Relaxed structures: V2RhC

In V2RhC, every Rh atom was replaced by Cu, Ir or Au. Each began in the structure of V2RhC, and the atoms and the lattice relaxed within its symmetry.

V2RhC (R-3m), relaxed in PBEsol (our DFT code):
{"group": "R-3m", "cell": {"a": 2.829, "c": 19.377}, "sites": [["C", "3b", 0, 0, 0.5], ["Rh", "3a", 0, 0, 0], ["V", "6c", 0, 0, 0.2247]]}

V2RhC (R-3m), relaxed in r2SCAN+SOC (our DFT code):
{"group": "R-3m", "cell": {"a": 2.848, "c": 19.446}, "sites": [["C", "3b", 0, 0, 0.5], ["Rh", "3a", 0, 0, 0], ["V", "6c", 0, 0, 0.2248]]}

V2RhC (R-3m), relaxed in LDA (SIESTA):
{"group": "R-3m", "cell": {"a": 2.815, "c": 19.256}, "sites": [["C", "3b", 0, 0, 0.5], ["Rh", "3a", 0, 0, 0], ["V", "6c", 0, 0, 0.225]]}

V2CuC (R-3m), relaxed in PBEsol (our DFT code):
{"group": "R-3m", "cell": {"a": 2.852, "c": 18.978}, "sites": [["C", "3b", 0, 0, 0.5], ["Cu", "3a", 0, 0, 0], ["V", "6c", 0, 0, 0.2247]]}

V2CuC (R-3m), relaxed in r2SCAN+SOC (our DFT code):
{"group": "R-3m", "cell": {"a": 2.865, "c": 19.125}, "sites": [["C", "3b", 0, 0, 0.5], ["Cu", "3a", 0, 0, 0], ["V", "6c", 0, 0, 0.2247]]}

V2CuC (R-3m), relaxed in LDA (SIESTA):
{"group": "R-3m", "cell": {"a": 2.833, "c": 18.775}, "sites": [["C", "3b", 0, 0, 0.5], ["Cu", "3a", 0, 0, 0], ["V", "6c", 0, 0, 0.2253]]}

V2IrC (R-3m), relaxed in PBEsol (our DFT code):
{"group": "R-3m", "cell": {"a": 2.822, "c": 19.535}, "sites": [["C", "3b", 0, 0, 0.5], ["Ir", "3a", 0, 0, 0], ["V", "6c", 0, 0, 0.2244]]}

V2IrC (R-3m), relaxed in r2SCAN+SOC (our DFT code):
{"group": "R-3m", "cell": {"a": 2.84, "c": 19.608}, "sites": [["C", "3b", 0, 0, 0.5], ["Ir", "3a", 0, 0, 0], ["V", "6c", 0, 0, 0.2245]]}

V2IrC (R-3m), relaxed in LDA (SIESTA):
{"group": "R-3m", "cell": {"a": 2.812, "c": 19.395}, "sites": [["C", "3b", 0, 0, 0.5], ["Ir", "3a", 0, 0, 0], ["V", "6c", 0, 0, 0.2247]]}

V2AuC (R-3m), relaxed in PBEsol (our DFT code):
{"group": "R-3m", "cell": {"a": 2.914, "c": 19.814}, "sites": [["Au", "3a", 0, 0, 0], ["C", "3b", 0, 0, 0.5], ["V", "6c", 0, 0, 0.2203]]}

V2AuC (R-3m), relaxed in r2SCAN+SOC (our DFT code):
{"group": "R-3m", "cell": {"a": 2.936, "c": 19.857}, "sites": [["Au", "3a", 0, 0, 0], ["C", "3b", 0, 0, 0.5], ["V", "6c", 0, 0, 0.2203]]}

V2AuC (R-3m), relaxed in LDA (SIESTA):
{"group": "R-3m", "cell": {"a": 2.903, "c": 19.648}, "sites": [["Au", "3a", 0, 0, 0], ["C", "3b", 0, 0, 0.5], ["V", "6c", 0, 0, 0.2207]]}

V2CuC (R-3m), held on the lattice of V2RhC, relaxed in r2SCAN (our DFT code):
{"group": "R-3m", "cell": {"a": 2.848, "c": 19.447}, "sites": [["C", "3b", 0, 0, 0.5], ["Cu", "3a", 0, 0, 0], ["V", "6c", 0, 0, 0.2244]]}

V2CuC (R-3m), held on the lattice of V2RhC, relaxed in PBEsol (our DFT code):
{"group": "R-3m", "cell": {"a": 2.829, "c": 19.377}, "sites": [["C", "3b", 0, 0, 0.5], ["Cu", "3a", 0, 0, 0], ["V", "6c", 0, 0, 0.2243]]}

V2CuC (R-3m), held on the lattice of V2RhC, relaxed in r2SCAN+SOC (our DFT code):
{"group": "R-3m", "cell": {"a": 2.848, "c": 19.445}, "sites": [["C", "3b", 0, 0, 0.5], ["Cu", "3a", 0, 0, 0], ["V", "6c", 0, 0, 0.2244]]}

V2CuC (R-3m), held on the lattice of V2RhC, relaxed in LDA (SIESTA):
{"group": "R-3m", "cell": {"a": 2.815, "c": 19.255}, "sites": [["C", "3b", 0, 0, 0.5], ["Cu", "3a", 0, 0, 0], ["V", "6c", 0, 0, 0.2248]]}
